Relaxed structures: PuGa

In PuGa, every Ga atom was replaced by Al or In. Each began in the structure of PuGa, and the atoms and the lattice relaxed within its symmetry.

PuGa (I4/mmm), spin-polarized, relaxed in PBEsol:
{"group": "I4/mmm", "cell": {"a": 6.227, "c": 8.448}, "sites": [["Ga", "8h", 0.2111, 0.2111, 0], ["Pu", "4d", 0, 0.5, 0.25], ["Pu", "4e", 0, 0, 0.2989]]}

PuAl (P4/mmm), spin-polarized, relaxed in PBEsol+D3(BJ)-ATM:
{"group": "P4/mmm", "cell": {"a": 2.783, "c": 4.597}, "sites": [["Al", "1c", 0.5, 0.5, 0], ["Pu", "1b", 0, 0, 0.5]]}

PuAl (P4/mmm), spin-polarized, relaxed in r2SCAN:
{"group": "P4/mmm", "cell": {"a": 3.061, "c": 4.662}, "sites": [["Al", "1c", 0.5, 0.5, 0], ["Pu", "1b", 0, 0, 0.5]]}

PuIn (P4/mmm), spin-polarized, relaxed in PBEsol+D3(BJ)-ATM:
{"group": "P4/mmm", "cell": {"a": 3.013, "c": 4.894}, "sites": [["In", "1c", 0.5, 0.5, 0], ["Pu", "1b", 0, 0, 0.5]]}
